LuNiSn (Pnma)

The starting structure is Materials Project mp-977588.

Method
VASP relaxed the atoms and the lattice in PBE, with PBE PAW potentials (Ni_pv, Sn_d, Lu_3), a 520 eV cutoff, Gaussian smearing of 0.1 eV and 4×6×4 k-points along the computed cell's own vectors. The spins are collinear and spin–orbit coupling is left out, so no moment has an orbital part. An atom's moment is the part within a sphere round it, so the atoms' moments needn't add up to the cell's.

Computing times, on virtual CPUs of a shared server
Method | k-points | Work | Runs | Total CPU time
PBE (VASP) | 4×6×4 | 1 cell of 12 atoms, relaxed | 6 | 8 h
A total includes any relaxation, mostly from another method's geometry, and further runs for band edges, spin states, other properties or references, whose cells and meshes can differ.

The PBE formation energy is against the pure elements, each relaxed by the same method, and has no fitted corrections. In a test on known compounds, such values lay typically 0.05 eV per atom from measured enthalpies, and over 0.18 in one case of ten. It doesn't show whether the crystal is stable against other compounds.

Structure
The crystal is orthorhombic (Pnma). Its 12-atom cell in extended XYZ format, in Å:
12
Lattice="6.9641 0 0 0 4.4025 0 0 0 7.6273" pbc="T T T"
Ni 1.451 1.101 4.483
Ni 4.933 1.101 6.958
Ni 2.031 3.302 0.669
Ni 5.513 3.302 3.144
Sn 5.667 1.101 4.463
Sn 2.185 1.101 6.978
Sn 4.779 3.302 0.65
Sn 1.297 3.302 3.164
Lu 3.573 3.302 5.328
Lu 0.091 3.302 6.113
Lu 6.873 1.101 1.514
Lu 3.391 1.101 2.299

Spin moments in μB, in the same order of atoms:
PBE: 0.00 0.00 0.00 0.00 0.00 0.00 0.00 0.00 0.00 0.00 0.00 0.00

Results
Net spin moment of the 12-atom cell: PBE gives 0.00 μB
Formation energy: PBE gives −0.651 eV/atom
Volume: PBE gives 19.49 Å³ per atom

In PBE the state given has no atom with a moment of 0.1 μB or more, and no gap or one of under 0.1 eV. Its spins started with sizes of 1.5 μB on Ni. The crystal was first relaxed from a start with parallel spins, and two other patterns of signs were then tried at that geometry. Both ended with much the same moments as the first. An order that wasn't tried may lie lower. The relaxation kept the symmetry of the atoms and their starting spins. Any distortions of under 0.02 Å were then averaged out.